Relaxed structures: GaN

One point defect at a time was put into GaN: Ga vacancy; N vacancy. The perfect cell has 36 atoms. Its lattice was held, and the atoms relaxed.

A neutral Ga vacancy in GaN (P63mc), 36-atom cell, spin-polarized, relaxed in PBE (VASP):
{"group": "R3m", "cell": {"a": 9.657, "c": 15.733}, "sites": [["Ga", "3a", 0, 0, 0.5545], ["Ga", "3a", 0, 0, 0.8878], ["Ga", "9b", 0.2209, 0.4418, 0.0542], ["Ga", "9b", 0.2213, 0.1106, 0.0546], ["Ga", "9b", 0.2222, 0.4444, 0.3889], ["Ga", "18c", 0.0019, 0.3336, 0.2224], ["N", "3a", 0, 0, 0.0137], ["N", "3a", 0, 0, 0.3612], ["N", "3a", 0, 0, 0.6807], ["N", "9b", 0.2111, 0.4223, 0.843], ["N", "9b", 0.222, 0.444, 0.5143], ["N", "9b", 0.2221, 0.4442, 0.1809], ["N", "18c", 0.0004, 0.3336, 0.347]]}
